Computed properties of Nb8Ru3Cu5 (P4mm)

Nb8Ru3Cu5 was derived from Ti8Co3Cu5 (P4mm; itself made from TiCu by substitution) by replacing Co by Ru, then replacing Ti by Nb.

Method
Our DFT code relaxed the cell in r2SCAN, with our DFT code's soft PAW datasets, plane waves to 500 eV, Gaussian smearing of 0.1 eV. A copy was also relaxed with the hybrid HSE06 (our DFT code) and PBEsol (our DFT code).

Computing times, on virtual CPUs of a shared AMD EPYC server
Method | k-points | One run
r2SCAN (our DFT code) | 8×8×3 | 1.9 min on 1 CPU
PBEsol (our DFT code) | 8×8×3 | 74 s on 1 CPU
OFR2 (VASP) | 8×8×3 | not given
HSE06 (our DFT code) | 8×8×3 | 68 s on 12 CPUs
One run is the wall time to compute the 16-atom cell from scratch, at fixed geometry with those k-points, plus any analysis of its bands, orbitals and charges, which differs between methods.

HSE06 tends to make a metal's bands too wide and its moments too large, so a GGA is often nearer to measurement. The density of states is a broadened average over interpolated bands, and can be 20% or more from the value at the Fermi level itself.

Structure
{"space_group": "P4mm (No. 99)", "abc_angstrom": [4.557, 4.557, 11.859], "angles": [90, 90, 90], "sites": [["Nb", "1b", 0.5, 0.5, 0.8264], ["Nb", "2c", 0, 0.5, 0.6771], ["Nb", "1b", 0.5, 0.5, 0.327], ["Nb", "2c", 0, 0.5, 0.1749], ["Nb", "1a", 0, 0, 0.8254], ["Nb", "1a", 0, 0, 0.3249], ["Ru", "1b", 0.5, 0.5, 0.5658], ["Ru", "1b", 0.5, 0.5, 0.0556], ["Ru", "1a", 0, 0, 0.0571], ["Cu", "2c", 0, 0.5, 0.9389], ["Cu", "2c", 0, 0.5, 0.4433], ["Cu", "1a", 0, 0, 0.5496]]}

Stability
At 0 K, PBEsol finds no imaginary vibration at the zone centre, though the machine-learned potential MACE-MPA-0 finds a vibration that is very soft or unstable.

Properties
Formation energy (eV/atom): r2SCAN gives −0.016, HSE06 gives −0.038, PBEsol gives 0.014
Volume per atom (Å³): r2SCAN gives 15.39, HSE06 gives 15.33, PBEsol gives 15.07
Bulk modulus (GPa): r2SCAN gives 199, PBEsol gives 205
Density of states within 0.4 eV of E_F (states/eV per atom): r2SCAN gives 0.69, HSE06 gives 0.46, PBEsol gives 0.77

It has no band gap in r2SCAN. It has none in HSE06 either.